Relaxed structures: Sr2GaTaO6

The Ga and Ta atoms of Sr2GaTaO6 were arranged in different patterns on the sites that they share. All patterns used one cell of 20 atoms with 4 of these sites, and the atoms and the lattice relaxed.

Sr2GaTaO6 (P4/mcc), relaxed in PBEsol (Quantum ESPRESSO):
{"group": "P4/mcc", "cell": {"a": 5.542, "c": 7.985}, "sites": [["Ga", "2d", 0.5, 0.5, 0], ["O", "2a", 0, 0, 0.25], ["O", "2c", 0.5, 0.5, 0.25], ["O", "8m", 0.2094, 0.2847, 0.5], ["Sr", "4f", 0, 0.5, 0.25], ["Ta", "2b", 0, 0, 0]]}

Sr2GaTaO6 (P4/mbm), relaxed in PBEsol (Quantum ESPRESSO):
{"group": "P4/mbm", "cell": {"a": 5.51, "c": 8.043}, "sites": [["Ga", "2a", 0, 0, 0], ["O", "4e", 0, 0, 0.2573], ["O", "4g", 0.2441, 0.7441, 0], ["O", "4h", 0.1924, 0.3076, 0.5], ["Sr", "4f", 0, 0.5, 0.2162], ["Ta", "2b", 0, 0, 0.5]]}
